Relaxed structures: C8H7Cl4N2O2

Hydrostatic pressure was applied to C8H7Cl4N2O2. The atoms and the lattice relaxed at each pressure.

C8H7Cl4N2O2 (P21/m), relaxed in r2SCAN+D3(BJ) (our DFT code):
{"group": "P2_1/m", "cell": {"a": 3.759, "b": 16.483, "c": 8.801, "beta": 100.84}, "sites": [["C", "2e", 0.2159, 0.25, 0.9261], ["C", "2e", 0.2973, 0.25, 0.773], ["C", "4f", 0.0276, 0.5266, 0.3505], ["C", "4f", 0.1606, 0.5431, 0.633], ["C", "4f", 0.2015, 0.5737, 0.4829], ["Cl", "4f", 0.0663, 0.5625, 0.172], ["Cl", "4f", 0.3569, 0.6001, 0.7896], ["H", "2e", 0.0426, 0.25, 0.6897], ["H", "2e", 0.0788, 0.75, 0.5881], ["H", "2e", 0.1184, 0.25, 0.2551], ["H", "4f", 0.3096, 0.199, 0.4178], ["H", "4f", 0.4504, 0.1958, 0.7547], ["N", "2e", 0.1436, 0.25, 0.0476], ["N", "2e", 0.1613, 0.25, 0.3747], ["O", "4f", 0.3757, 0.6372, 0.4672]]}

C8H7Cl4N2O2 (P21/m), relaxed in rVV10 (our DFT code):
{"group": "P2_1/m", "cell": {"a": 3.779, "b": 16.566, "c": 8.782, "beta": 101.14}, "sites": [["C", "2e", 0.2175, 0.25, 0.9259], ["C", "2e", 0.3013, 0.25, 0.7721], ["C", "4f", 0.0245, 0.5268, 0.3491], ["C", "4f", 0.1626, 0.5431, 0.6343], ["C", "4f", 0.2001, 0.5739, 0.4828], ["Cl", "4f", 0.0606, 0.5629, 0.1681], ["Cl", "4f", 0.3621, 0.6001, 0.7935], ["H", "2e", 0.0464, 0.25, 0.6871], ["H", "2e", 0.0834, 0.75, 0.5856], ["H", "2e", 0.1083, 0.25, 0.2539], ["H", "4f", 0.3064, 0.1989, 0.418], ["H", "4f", 0.4552, 0.1957, 0.7539], ["N", "2e", 0.1418, 0.25, 0.0479], ["N", "2e", 0.1552, 0.25, 0.3751], ["O", "4f", 0.3749, 0.6379, 0.4667]]}

C8H7Cl4N2O2 (P21/m), relaxed in r2SCAN+rVV10 (our DFT code):
{"group": "P2_1/m", "cell": {"a": 3.73, "b": 16.458, "c": 8.767, "beta": 101.08}, "sites": [["C", "2e", 0.2102, 0.25, 0.9253], ["C", "2e", 0.2939, 0.25, 0.772], ["C", "4f", 0.0268, 0.5266, 0.3498], ["C", "4f", 0.1637, 0.5431, 0.6337], ["C", "4f", 0.2043, 0.5736, 0.4828], ["Cl", "4f", 0.0646, 0.5625, 0.1705], ["Cl", "4f", 0.3635, 0.6002, 0.791], ["H", "2e", 0.0369, 0.25, 0.6877], ["H", "2e", 0.0916, 0.75, 0.5885], ["H", "2e", 0.1068, 0.25, 0.254], ["H", "4f", 0.3002, 0.1989, 0.4177], ["H", "4f", 0.4486, 0.1956, 0.7541], ["N", "2e", 0.1349, 0.25, 0.0469], ["N", "2e", 0.1505, 0.25, 0.3743], ["O", "4f", 0.3818, 0.637, 0.4671]]}

C8H7Cl4N2O2 (P21/m), relaxed in SCAN+rVV10 (VASP):
{"group": "P2_1/m", "cell": {"a": 3.699, "b": 16.429, "c": 8.708, "beta": 101.31}, "sites": [["C", "2e", 0.2044, 0.25, 0.9231], ["C", "2e", 0.2877, 0.25, 0.7689], ["C", "4f", 0.0286, 0.5269, 0.3495], ["C", "4f", 0.1644, 0.5428, 0.6353], ["C", "4f", 0.206, 0.5734, 0.4842], ["Cl", "4f", 0.0674, 0.5635, 0.1703], ["Cl", "4f", 0.3638, 0.5995, 0.794], ["H", "2e", 0.0277, 0.25, 0.6838], ["H", "2e", 0.0976, 0.75, 0.591], ["H", "2e", 0.1031, 0.25, 0.2504], ["H", "4f", 0.2985, 0.1987, 0.4161], ["H", "4f", 0.4436, 0.1955, 0.7509], ["N", "2e", 0.1283, 0.25, 0.0455], ["N", "2e", 0.1469, 0.25, 0.3719], ["O", "4f", 0.3873, 0.637, 0.4694]]}

C8H7Cl4N2O2 (P21/m), relaxed in HSE06+D3(BJ) (our DFT code):
{"group": "P2_1/m", "cell": {"a": 3.798, "b": 16.567, "c": 8.846, "beta": 100.11}, "sites": [["C", "2e", 0.229, 0.25, 0.9283], ["C", "2e", 0.2992, 0.25, 0.7738], ["C", "4f", 0.0337, 0.5263, 0.3521], ["C", "4f", 0.154, 0.5427, 0.6318], ["C", "4f", 0.2008, 0.573, 0.4834], ["Cl", "4f", 0.0775, 0.5617, 0.1756], ["Cl", "4f", 0.3403, 0.599, 0.7869], ["H", "2e", 0.0443, 0.25, 0.6949], ["H", "2e", 0.0495, 0.75, 0.5875], ["H", "2e", 0.1497, 0.25, 0.2572], ["H", "4f", 0.3339, 0.1992, 0.4188], ["H", "4f", 0.4484, 0.1961, 0.7532], ["N", "2e", 0.1673, 0.25, 0.0507], ["N", "2e", 0.189, 0.25, 0.3759], ["O", "4f", 0.3722, 0.636, 0.4683]]}

C8H7Cl4N2O2 (P21/m), relaxed in LDA (CP2K):
{"group": "P2_1/m", "cell": {"a": 3.63, "b": 16.146, "c": 8.587, "beta": 100.55}, "sites": [["C", "2e", 0.2073, 0.25, 0.9217], ["C", "2e", 0.2777, 0.25, 0.7647], ["C", "4f", 0.0302, 0.5268, 0.3474], ["C", "4f", 0.1695, 0.5435, 0.6355], ["C", "4f", 0.2134, 0.5736, 0.4822], ["Cl", "4f", 0.0734, 0.5628, 0.1655], ["Cl", "4f", 0.3739, 0.6011, 0.7944], ["H", "2e", 0.006, 0.25, 0.6821], ["H", "2e", 0.1064, 0.75, 0.591], ["H", "2e", 0.1134, 0.25, 0.2478], ["H", "4f", 0.3048, 0.1969, 0.4205], ["H", "4f", 0.4341, 0.194, 0.7407], ["N", "2e", 0.1412, 0.25, 0.049], ["N", "2e", 0.149, 0.25, 0.3731], ["O", "4f", 0.402, 0.6376, 0.4651]]}

C8H7Cl4N2O2 (P21/m), at 1.5 GPa, relaxed in r2SCAN+D3(BJ) (our DFT code):
{"group": "P2_1/m", "cell": {"a": 3.636, "b": 16.278, "c": 8.6, "beta": 101.85}, "sites": [["C", "2e", 0.1949, 0.25, 0.9223], ["C", "2e", 0.287, 0.25, 0.7682], ["C", "4f", 0.0235, 0.5272, 0.347], ["C", "4f", 0.172, 0.5432, 0.6372], ["C", "4f", 0.2097, 0.5741, 0.4835], ["Cl", "4f", 0.0582, 0.564, 0.1648], ["Cl", "4f", 0.3814, 0.6003, 0.7984], ["H", "2e", 0.0247, 0.25, 0.68], ["H", "2e", 0.073, 0.25, 0.2485], ["H", "2e", 0.1272, 0.75, 0.5909], ["H", "4f", 0.2743, 0.1985, 0.4159], ["H", "4f", 0.4463, 0.1951, 0.7518], ["N", "2e", 0.1087, 0.25, 0.0438], ["N", "2e", 0.1195, 0.25, 0.3715], ["O", "4f", 0.3939, 0.6377, 0.468]]}

C8H7Cl4N2O2 (P21/m), at 1.5 GPa, relaxed in rVV10 (our DFT code):
{"group": "P2_1/m", "cell": {"a": 3.66, "b": 16.365, "c": 8.604, "beta": 102.04}, "sites": [["C", "2e", 0.1992, 0.25, 0.9227], ["C", "2e", 0.2928, 0.25, 0.7682], ["C", "4f", 0.0213, 0.5274, 0.3461], ["C", "4f", 0.1729, 0.5431, 0.6382], ["C", "4f", 0.208, 0.5742, 0.4836], ["Cl", "4f", 0.0543, 0.5645, 0.162], ["Cl", "4f", 0.3842, 0.6002, 0.8017], ["H", "2e", 0.0306, 0.25, 0.6788], ["H", "2e", 0.0636, 0.25, 0.2479], ["H", "2e", 0.1298, 0.75, 0.5878], ["H", "4f", 0.2722, 0.1983, 0.4158], ["H", "4f", 0.4525, 0.1951, 0.7518], ["N", "2e", 0.1107, 0.25, 0.0446], ["N", "2e", 0.1147, 0.25, 0.372], ["O", "4f", 0.3928, 0.6383, 0.4678]]}

C8H7Cl4N2O2 (P21/m), at 1.5 GPa, relaxed in r2SCAN+rVV10 (our DFT code):
{"group": "P2_1/m", "cell": {"a": 3.617, "b": 16.254, "c": 8.582, "beta": 101.89}, "sites": [["C", "2e", 0.1911, 0.25, 0.922], ["C", "2e", 0.2844, 0.25, 0.7677], ["C", "4f", 0.0237, 0.5271, 0.3466], ["C", "4f", 0.1738, 0.5432, 0.6375], ["C", "4f", 0.2119, 0.574, 0.4835], ["Cl", "4f", 0.0586, 0.5641, 0.1641], ["Cl", "4f", 0.385, 0.6004, 0.7991], ["H", "2e", 0.0206, 0.25, 0.679], ["H", "2e", 0.0653, 0.25, 0.2479], ["H", "2e", 0.1363, 0.75, 0.591], ["H", "4f", 0.2676, 0.1983, 0.4158], ["H", "4f", 0.4449, 0.1949, 0.7514], ["N", "2e", 0.1032, 0.25, 0.0436], ["N", "2e", 0.1121, 0.25, 0.3712], ["O", "4f", 0.3987, 0.6375, 0.4679]]}

C8H7Cl4N2O2 (P21/m), at 1.5 GPa, relaxed in HSE06+D3(BJ) (our DFT code):
{"group": "P2_1/m", "cell": {"a": 3.652, "b": 16.324, "c": 8.612, "beta": 101.65}, "sites": [["C", "2e", 0.2005, 0.25, 0.9235], ["C", "2e", 0.2881, 0.25, 0.7687], ["C", "4f", 0.0267, 0.5269, 0.3479], ["C", "4f", 0.1698, 0.5427, 0.6368], ["C", "4f", 0.2109, 0.5734, 0.4841], ["Cl", "4f", 0.0627, 0.5636, 0.1668], ["Cl", "4f", 0.3737, 0.5992, 0.7975], ["H", "2e", 0.0259, 0.25, 0.6821], ["H", "2e", 0.0884, 0.25, 0.2497], ["H", "2e", 0.1115, 0.75, 0.5903], ["H", "4f", 0.2875, 0.1986, 0.4166], ["H", "4f", 0.4457, 0.1953, 0.7516], ["N", "2e", 0.1201, 0.25, 0.0454], ["N", "2e", 0.1342, 0.25, 0.3722], ["O", "4f", 0.3938, 0.6365, 0.4693]]}

C8H7Cl4N2O2 (P21/m), at 1.5 GPa, relaxed in LDA (CP2K):
{"group": "P2_1/m", "cell": {"a": 3.534, "b": 15.98, "c": 8.433, "beta": 101.4}, "sites": [["C", "2e", 0.1835, 0.25, 0.9182], ["C", "2e", 0.2685, 0.25, 0.7614], ["C", "4f", 0.0274, 0.5274, 0.3448], ["C", "4f", 0.1782, 0.5435, 0.6392], ["C", "4f", 0.2195, 0.574, 0.4833], ["Cl", "4f", 0.0682, 0.5645, 0.1604], ["Cl", "4f", 0.3929, 0.601, 0.8023], ["H", "2e", 0.0075, 0.75, 0.3267], ["H", "2e", 0.0697, 0.25, 0.2415], ["H", "2e", 0.1481, 0.75, 0.5926], ["H", "4f", 0.2738, 0.1965, 0.4176], ["H", "4f", 0.4312, 0.1934, 0.7399], ["N", "2e", 0.0997, 0.25, 0.0445], ["N", "2e", 0.1114, 0.25, 0.3696], ["O", "4f", 0.4163, 0.6382, 0.4667]]}

C8H7Cl4N2O2 (P21/m), at 3 GPa, relaxed in r2SCAN+D3(BJ) (our DFT code):
{"group": "P2_1/m", "cell": {"a": 3.557, "b": 16.109, "c": 8.478, "beta": 102.09}, "sites": [["C", "2e", 0.1811, 0.25, 0.9203], ["C", "2e", 0.2779, 0.25, 0.7652], ["C", "4f", 0.0237, 0.5275, 0.3451], ["C", "4f", 0.1774, 0.5434, 0.6396], ["C", "4f", 0.2157, 0.5744, 0.484], ["Cl", "4f", 0.0594, 0.5651, 0.161], ["Cl", "4f", 0.393, 0.6006, 0.8035], ["H", "2e", 0.0104, 0.25, 0.6751], ["H", "2e", 0.0454, 0.25, 0.2448], ["H", "2e", 0.1581, 0.75, 0.592], ["H", "4f", 0.2518, 0.198, 0.4146], ["H", "4f", 0.4409, 0.1946, 0.7492], ["N", "2e", 0.0878, 0.25, 0.0424], ["N", "2e", 0.0933, 0.25, 0.3696], ["O", "4f", 0.4074, 0.6381, 0.4686]]}

C8H7Cl4N2O2 (P21/m), at 3 GPa, relaxed in rVV10 (our DFT code):
{"group": "P2_1/m", "cell": {"a": 3.581, "b": 16.202, "c": 8.49, "beta": 102.1}, "sites": [["C", "2e", 0.2647, 0.75, 0.0787], ["C", "2e", 0.482, 0.25, 0.7658], ["C", "4f", 0.2702, 0.5745, 0.484], ["C", "4f", 0.3228, 0.5277, 0.3444], ["C", "4f", 0.4625, 0.5434, 0.6403], ["Cl", "4f", 0.1028, 0.5654, 0.1586], ["Cl", "4f", 0.4113, 0.6007, 0.8061], ["H", "2e", 0.2083, 0.25, 0.2447], ["H", "2e", 0.3416, 0.75, 0.3253], ["H", "2e", 0.4291, 0.75, 0.5883], ["H", "4f", 0.1639, 0.1979, 0.4147], ["H", "4f", 0.3026, 0.1945, 0.7496], ["N", "2e", 0.0473, 0.75, 0.9564], ["N", "2e", 0.2811, 0.25, 0.3705], ["O", "4f", 0.0622, 0.6387, 0.4682]]}

C8H7Cl4N2O2 (P21/m), at 3 GPa, relaxed in r2SCAN+rVV10 (our DFT code):
{"group": "P2_1/m", "cell": {"a": 3.542, "b": 16.095, "c": 8.461, "beta": 101.98}, "sites": [["C", "2e", 0.2587, 0.75, 0.0797], ["C", "2e", 0.4884, 0.25, 0.7651], ["C", "4f", 0.2666, 0.5743, 0.484], ["C", "4f", 0.3213, 0.5275, 0.3448], ["C", "4f", 0.4609, 0.5434, 0.6399], ["Cl", "4f", 0.1013, 0.5652, 0.1605], ["Cl", "4f", 0.4076, 0.6007, 0.804], ["H", "2e", 0.2049, 0.25, 0.2444], ["H", "2e", 0.3331, 0.75, 0.3256], ["H", "2e", 0.4264, 0.75, 0.5924], ["H", "4f", 0.1685, 0.1979, 0.4148], ["H", "4f", 0.3087, 0.1944, 0.7492], ["N", "2e", 0.0421, 0.75, 0.9576], ["N", "2e", 0.2825, 0.25, 0.3695], ["O", "4f", 0.0574, 0.638, 0.4685]]}

C8H7Cl4N2O2 (P21/m), at 3 GPa, relaxed in HSE06+D3(BJ) (our DFT code):
{"group": "P2_1/m", "cell": {"a": 3.564, "b": 16.133, "c": 8.481, "beta": 101.96}, "sites": [["C", "2e", 0.1848, 0.25, 0.9211], ["C", "2e", 0.2783, 0.25, 0.7652], ["C", "4f", 0.0265, 0.5273, 0.3457], ["C", "4f", 0.1764, 0.5428, 0.6394], ["C", "4f", 0.2178, 0.5737, 0.4845], ["Cl", "4f", 0.063, 0.5647, 0.1625], ["Cl", "4f", 0.3879, 0.5997, 0.8028], ["H", "2e", 0.0104, 0.25, 0.6764], ["H", "2e", 0.0558, 0.25, 0.2457], ["H", "2e", 0.147, 0.75, 0.5914], ["H", "4f", 0.2612, 0.1981, 0.4152], ["H", "4f", 0.44, 0.1946, 0.7488], ["N", "2e", 0.0968, 0.25, 0.0435], ["N", "2e", 0.1036, 0.25, 0.3702], ["O", "4f", 0.4088, 0.637, 0.4697]]}

C8H7Cl4N2O2 (P21/m), at 3 GPa, relaxed in LDA (CP2K):
{"group": "P2_1/m", "cell": {"a": 3.468, "b": 15.845, "c": 8.337, "beta": 101.77}, "sites": [["C", "2e", 0.1713, 0.25, 0.917], ["C", "2e", 0.2629, 0.25, 0.7599], ["C", "4f", 0.0268, 0.5277, 0.3432], ["C", "4f", 0.183, 0.5437, 0.6414], ["C", "4f", 0.2235, 0.5743, 0.4838], ["Cl", "4f", 0.0683, 0.5655, 0.1573], ["Cl", "4f", 0.4032, 0.6015, 0.8068], ["H", "2e", 0.0172, 0.75, 0.3307], ["H", "2e", 0.0435, 0.25, 0.2382], ["H", "2e", 0.1759, 0.75, 0.5935], ["H", "4f", 0.2536, 0.1962, 0.4164], ["H", "4f", 0.4292, 0.1929, 0.7393], ["N", "2e", 0.0785, 0.25, 0.043], ["N", "2e", 0.0872, 0.25, 0.368], ["O", "4f", 0.426, 0.6387, 0.4673]]}

C8H7Cl4N2O2 (P21/m), at 4.5 GPa, relaxed in rVV10 (our DFT code):
{"group": "P2_1/m", "cell": {"a": 3.521, "b": 16.063, "c": 8.395, "beta": 101.84}, "sites": [["C", "2e", 0.2552, 0.75, 0.0794], ["C", "2e", 0.4869, 0.25, 0.7646], ["C", "4f", 0.2658, 0.5747, 0.484], ["C", "4f", 0.3212, 0.5279, 0.343], ["C", "4f", 0.4601, 0.5436, 0.6418], ["Cl", "4f", 0.099, 0.566, 0.1558], ["Cl", "4f", 0.4062, 0.6013, 0.8091], ["H", "2e", 0.2264, 0.25, 0.2428], ["H", "2e", 0.3342, 0.75, 0.3279], ["H", "2e", 0.4071, 0.75, 0.5881], ["H", "4f", 0.1792, 0.1975, 0.4144], ["H", "4f", 0.3051, 0.194, 0.7488], ["N", "2e", 0.0314, 0.75, 0.957], ["N", "2e", 0.2991, 0.25, 0.3698], ["O", "4f", 0.0515, 0.6389, 0.468]]}

C8H7Cl4N2O2 (P21/m), at 4.5 GPa, relaxed in r2SCAN+rVV10 (our DFT code):
{"group": "P2_1/m", "cell": {"a": 3.485, "b": 15.958, "c": 8.367, "beta": 101.75}, "sites": [["C", "2e", 0.2503, 0.75, 0.0803], ["C", "2e", 0.4931, 0.25, 0.7636], ["C", "4f", 0.2627, 0.5746, 0.4842], ["C", "4f", 0.3196, 0.5278, 0.3434], ["C", "4f", 0.459, 0.5436, 0.6415], ["Cl", "4f", 0.0968, 0.5659, 0.1579], ["Cl", "4f", 0.4029, 0.6012, 0.8073], ["H", "2e", 0.2219, 0.25, 0.2422], ["H", "2e", 0.3255, 0.75, 0.3282], ["H", "2e", 0.4044, 0.75, 0.5927], ["H", "4f", 0.1841, 0.1975, 0.4144], ["H", "4f", 0.3109, 0.1939, 0.7479], ["N", "2e", 0.0288, 0.75, 0.9578], ["N", "2e", 0.3004, 0.25, 0.3687], ["O", "4f", 0.0478, 0.6384, 0.4686]]}

C8H7Cl4N2O2 (P21/m), at 4.5 GPa, relaxed in SCAN+rVV10 (VASP):
{"group": "P2_1/m", "cell": {"a": 3.474, "b": 15.936, "c": 8.327, "beta": 101.42}, "sites": [["C", "2e", 0.2509, 0.75, 0.0824], ["C", "2e", 0.4922, 0.25, 0.7617], ["C", "4f", 0.2635, 0.5744, 0.4844], ["C", "4f", 0.3203, 0.5277, 0.3432], ["C", "4f", 0.4583, 0.5438, 0.6419], ["Cl", "4f", 0.0998, 0.5657, 0.1579], ["Cl", "4f", 0.4015, 0.6014, 0.8076], ["H", "2e", 0.2156, 0.25, 0.2399], ["H", "2e", 0.3258, 0.75, 0.3309], ["H", "2e", 0.4088, 0.75, 0.5953], ["H", "4f", 0.1786, 0.1974, 0.4139], ["H", "4f", 0.3095, 0.1939, 0.7463], ["N", "2e", 0.0266, 0.75, 0.96], ["N", "2e", 0.2951, 0.25, 0.367], ["O", "4f", 0.0468, 0.6384, 0.4688]]}

C8H7Cl4N2O2 (P21/m), at 4.5 GPa, relaxed in HSE06+D3(BJ) (our DFT code):
{"group": "P2_1/m", "cell": {"a": 3.499, "b": 15.976, "c": 8.386, "beta": 101.99}, "sites": [["C", "2e", 0.2539, 0.75, 0.0797], ["C", "2e", 0.4914, 0.25, 0.7639], ["C", "4f", 0.2616, 0.574, 0.4846], ["C", "4f", 0.3178, 0.5276, 0.3441], ["C", "4f", 0.4598, 0.543, 0.6412], ["Cl", "4f", 0.096, 0.5655, 0.1595], ["Cl", "4f", 0.4077, 0.6002, 0.8063], ["H", "2e", 0.2111, 0.25, 0.2435], ["H", "2e", 0.3273, 0.75, 0.3267], ["H", "2e", 0.4181, 0.75, 0.5916], ["H", "4f", 0.1729, 0.1976, 0.4148], ["H", "4f", 0.3106, 0.1941, 0.7479], ["N", "2e", 0.0371, 0.75, 0.9569], ["N", "2e", 0.2884, 0.25, 0.3694], ["O", "4f", 0.049, 0.6374, 0.4696]]}

C8H7Cl4N2O2 (P21/m), at 4.5 GPa, relaxed in LDA (CP2K):
{"group": "P2_1/m", "cell": {"a": 3.415, "b": 15.722, "c": 8.262, "beta": 101.94}, "sites": [["C", "2e", 0.1616, 0.25, 0.9165], ["C", "2e", 0.2576, 0.25, 0.7591], ["C", "4f", 0.0268, 0.5279, 0.3419], ["C", "4f", 0.1872, 0.5439, 0.6429], ["C", "4f", 0.2278, 0.5745, 0.4839], ["Cl", "4f", 0.0692, 0.5661, 0.1548], ["Cl", "4f", 0.412, 0.602, 0.8098], ["H", "2e", 0.0237, 0.25, 0.2362], ["H", "2e", 0.0259, 0.75, 0.3332], ["H", "2e", 0.1987, 0.75, 0.5938], ["H", "4f", 0.2372, 0.1958, 0.4161], ["H", "4f", 0.4267, 0.1925, 0.7389], ["N", "2e", 0.0625, 0.25, 0.0424], ["N", "2e", 0.0679, 0.25, 0.3673], ["O", "4f", 0.4362, 0.6388, 0.4671]]}
